Relaxed structures: TiSnS4

In TiSnS4, one Ti atom in 4 was replaced by Nb or Ta. All runs used one cell of 24 atoms, in which the atoms and the lattice relaxed.

TiSnS4 (P2/m), relaxed in PBE+D3(BJ) (VASP):
{"group": "P2/m", "cell": {"a": 5.57, "b": 3.521, "c": 6.246, "beta": 91.22}, "sites": [["S", "2m", 0.2598, 0, 0.6848], ["S", "2n", 0.253, 0.5, 0.154], ["Sn", "1f", 0, 0.5, 0.5], ["Ti", "1a", 0, 0, 0]]}

Nb substituting for Ti in TiSnS4 (P2/m), 1 in 4, relaxed in PBE+D3(BJ) (VASP):
{"group": "C2/m", "cell": {"a": 11.25, "b": 14.033, "c": 8.409, "beta": 131.58}, "sites": [["Nb", "2a", 0, 0, 0], ["S", "4i", 0.2111, 0.5, 0.6827], ["S", "4i", 0.214, 0, 0.6839], ["S", "8j", 0.0474, 0.1254, 0.8429], ["S", "8j", 0.0523, 0.3749, 0.8507], ["S", "8j", 0.2145, 0.2508, 0.6861], ["Sn", "8j", 0.2447, 0.3743, 0.4932], ["Ti", "2b", 0, 0.5, 0], ["Ti", "4g", 0, 0.2512, 0]]}

Ta substituting for Ti in TiSnS4 (P2/m), 1 in 4, relaxed in PBE+D3(BJ) (VASP):
{"group": "C2/m", "cell": {"a": 11.297, "b": 14.039, "c": 8.432, "beta": 131.76}, "sites": [["S", "4i", 0.2124, 0.5, 0.6836], ["S", "4i", 0.2142, 0, 0.6838], ["S", "8j", 0.0482, 0.125, 0.8449], ["S", "8j", 0.0508, 0.375, 0.8495], ["S", "8j", 0.2148, 0.2511, 0.6857], ["Sn", "8j", 0.2469, 0.3742, 0.4947], ["Ta", "2a", 0, 0, 0], ["Ti", "2b", 0, 0.5, 0], ["Ti", "4g", 0, 0.2527, 0]]}
